Computed properties of Sc2NiZn3 (R-3m)

The starting structure is a calculated one from the Alexandria database (agm005683335).

Structure relaxed by r2SCAN in our DFT code. Relaxed separately: PBEsol (our DFT code).

Computing times, on virtual CPUs of a shared AMD EPYC server
Method | k-points | One run
r2SCAN (our DFT code) | 9×9×9 | 52 s on 1 CPU
PBEsol (our DFT code) | 9×9×9 | 38 s on 1 CPU
rSCAN (GPAW) | 9×9×9 | not given
HLE17 (VASP) | 9×9×9 | not given
HSE06 (our DFT code) | 7×7×7 | 48 s on 4 CPUs
PBEsol+DMFT (w2dynamics) | 10×10×10 | not given
One run is the wall time to compute the 6-atom cell from scratch, at fixed geometry with those k-points, plus any analysis of its bands, orbitals and charges, which differs between methods. DMFT's k-points and times are for primitive cells, which can have fewer atoms, and one run covers its bands and all the iterations of its loop.

The properties listed below are for a state with no moment on Ni. The plasma energy is the unscreened one, from the bands' slopes on the Fermi surface, which was sampled on a fine grid of its own, and not on the k-mesh. It is not the plasmon's energy, which is shifted by transitions between bands. Among metals that have been measured, Drude fits to optical data mostly come within 10% of such values for simple and noble metals. They are up to about 40% lower for transition metals and their compounds, and lower still for strongly correlated ones. The mean over directions is a root mean square. The resistivity is only the part that phonons cause in a perfect, ordered crystal, by the Boltzmann equation with harmonic phonons and no thermal expansion. In tests, half of 74 compounds measured 1.1 to 2 times r2SCAN's value, or 1.2 to 2.1 times PBEsol's, in part from their defects. A quarter measured more, carbides often several times as much, and a few about a third less than was computed. The mean over directions is the inverse of the mean conductivity, and is near a polycrystal's value.

Formation energy (eV/atom): r2SCAN gives −0.416, PBEsol gives −0.400
Volume per atom (Å³): r2SCAN gives 15.66, PBEsol gives 15.34
Resistivity from phonons at 300 K (mean over directions), in μΩ cm: r2SCAN gives 25.3, PBEsol gives 34.1
Drude plasma energy (mean over directions), in eV: r2SCAN gives 4.70, PBEsol gives 4.41

It has no band gap in r2SCAN. It has none in HSE06 either. Dynamical mean-field theory (PBEsol+DMFT in w2dynamics; U = 8.5 eV and J = 0.93 eV on Ni d) describes the paramagnet at 600 K. Such results depend on U and J. The paramagnet is a Fermi liquid. It has a mass enhancement of 1.1 and no large unscreened d moment.

At 0 K, r2SCAN finds no imaginary vibration in a supercell of 48 atoms.

data_Sc2NiZn3
_symmetry_space_group_name_H-M 'R-3m'
_symmetry_Int_Tables_number 166
_cell_length_a 5.095
_cell_length_b 5.095
_cell_length_c 12.534
_cell_angle_alpha 90
_cell_angle_beta 90
_cell_angle_gamma 120
loop_
_atom_site_label
_atom_site_fract_x
_atom_site_fract_y
_atom_site_fract_z
Sc1 0 0 0.374
Ni1 0 0 0
Zn1 0 0.5 0.5